Relaxed structures: B3P2Sb

One point defect at a time was put into B3P2Sb: P vacancy (site 1 of 2); Sb interstitial. The perfect cell has 24 atoms. Its lattice was held, and the atoms relaxed.

A neutral P vacancy (site 1 of 2) in B3P2Sb (P3m1), 24-atom cell, spin-polarized, relaxed in PBE (VASP):
{"group": "P3m1", "cell": {"a": 6.788, "c": 8.352}, "sites": [["B", "1a", 0, 0, 0.0278], ["B", "1b", "1/3", "2/3", 0.69], ["B", "1c", "2/3", "1/3", 0.2918], ["B", "3d", 0.0005, 0.5003, 0.0033], ["B", "3d", 0.1677, 0.3355, 0.3125], ["B", "3d", 0.476, 0.238, 0.6668], ["P", "1c", "2/3", "1/3", 0.0681], ["P", "3d", 0.0096, 0.5048, 0.7715], ["P", "3d", 0.1652, 0.3304, 0.0798], ["Sb", "1b", "1/3", "2/3", 0.4206], ["Sb", "3d", 0.3413, 0.1706, 0.4121]]}

A neutral Sb interstitial in B3P2Sb (P3m1), 24-atom cell, relaxed in PBE (VASP):
25
Lattice="6.7883 0 0 -3.3942 5.8789 0 0 0 8.3522" pbc="T T T"
B 0.04 0.062 0.014
B -1.63 3.083 0.083
B 3.345 0.108 0.238
P 0.098 2.033 0.506
P 3.405 2.097 0.61
P 1.718 4.933 0.553
P -1.706 4.979 0.852
B 0.217 1.945 2.375
B 3.434 2.068 2.516
B 1.766 4.839 2.461
B -1.654 4.928 2.718
Sb 5.221 1.008 2.997
Sb 0.079 3.843 3.35
Sb 1.827 1.015 3.543
Sb 3.437 3.966 3.55
B 0.27 3.656 5.529
Sb 4.979 1.247 5.649
B 0.642 5.226 5.684
B 1.692 1.068 5.838
B 3.483 4.04 5.804
P 1.861 2.932 6.341
P 0.14 0.028 6.43
P -1.501 3.674 6.574
P -0.656 5.726 6.825
B 1.738 3.021 8.252
